Relaxed structures: LaPb3

In LaPb3, every La atom was replaced by Na, Ca or Y. Each began in the structure of LaPb3, and the atoms and the lattice relaxed within its symmetry.

LaPb3 (Pm-3m), relaxed in PBEsol (VASP):
{"group": "Pm-3m", "cell": {"a": 4.881}, "sites": [["La", "1a", 0, 0, 0], ["Pb", "3c", 0, 0.5, 0.5]]}

LaPb3 (Pm-3m), relaxed in SCAN (GPAW):
{"group": "Pm-3m", "cell": {"a": 4.918}, "sites": [["La", "1a", 0, 0, 0], ["Pb", "3c", 0, 0.5, 0.5]]}

NaPb3 (Pm-3m), relaxed in PBEsol (VASP):
{"group": "Pm-3m", "cell": {"a": 4.85}, "sites": [["Na", "1a", 0, 0, 0], ["Pb", "3c", 0, 0.5, 0.5]]}

NaPb3 (Pm-3m), relaxed in PBE (Quantum ESPRESSO):
{"group": "Pm-3m", "cell": {"a": 4.945}, "sites": [["Na", "1a", 0, 0, 0], ["Pb", "3c", 0, 0.5, 0.5]]}

NaPb3 (Pm-3m), relaxed in SCAN (GPAW):
{"group": "Pm-3m", "cell": {"a": 4.856}, "sites": [["Na", "1a", 0, 0, 0], ["Pb", "3c", 0, 0.5, 0.5]]}

NaPb3 (Pm-3m), relaxed in LDA (CP2K):
{"group": "Pm-3m", "cell": {"a": 4.751}, "sites": [["Na", "1a", 0, 0, 0], ["Pb", "3c", 0, 0.5, 0.5]]}

CaPb3 (Pm-3m), relaxed in PBEsol (VASP):
{"group": "Pm-3m", "cell": {"a": 4.866}, "sites": [["Ca", "1a", 0, 0, 0], ["Pb", "3c", 0, 0.5, 0.5]]}

CaPb3 (Pm-3m), relaxed in SCAN (GPAW):
{"group": "Pm-3m", "cell": {"a": 4.88}, "sites": [["Ca", "1a", 0, 0, 0], ["Pb", "3c", 0, 0.5, 0.5]]}

CaPb3 (Pm-3m), relaxed in LDA (CP2K):
{"group": "Pm-3m", "cell": {"a": 4.775}, "sites": [["Ca", "1a", 0, 0, 0], ["Pb", "3c", 0, 0.5, 0.5]]}

YPb3 (Pm-3m), relaxed in PBEsol (VASP):
{"group": "Pm-3m", "cell": {"a": 4.807}, "sites": [["Pb", "3c", 0, 0.5, 0.5], ["Y", "1a", 0, 0, 0]]}

YPb3 (Pm-3m), relaxed in SCAN (GPAW):
{"group": "Pm-3m", "cell": {"a": 4.824}, "sites": [["Pb", "3c", 0, 0.5, 0.5], ["Y", "1a", 0, 0, 0]]}

YPb3 (Pm-3m), relaxed in LDA (CP2K):
{"group": "Pm-3m", "cell": {"a": 4.728}, "sites": [["Pb", "3c", 0, 0.5, 0.5], ["Y", "1a", 0, 0, 0]]}

CaPb3 (Pm-3m), held on the lattice of LaPb3, relaxed in PBEsol (VASP):
{"group": "Pm-3m", "cell": {"a": 4.881}, "sites": [["Ca", "1a", 0, 0, 0], ["Pb", "3c", 0, 0.5, 0.5]]}

CaPb3 (Pm-3m), held on the lattice of LaPb3, relaxed in PBE (Quantum ESPRESSO):
{"group": "Pm-3m", "cell": {"a": 4.977}, "sites": [["Ca", "1a", 0, 0, 0], ["Pb", "3c", 0, 0.5, 0.5]]}

CaPb3 (Pm-3m), held on the lattice of LaPb3, relaxed in SCAN (GPAW):
{"group": "Pm-3m", "cell": {"a": 4.918}, "sites": [["Ca", "1a", 0, 0, 0], ["Pb", "3c", 0, 0.5, 0.5]]}

CaPb3 (Pm-3m), held on the lattice of LaPb3, relaxed in LDA (CP2K):
{"group": "Pm-3m", "cell": {"a": 4.826}, "sites": [["Ca", "1a", 0, 0, 0], ["Pb", "3c", 0, 0.5, 0.5]]}
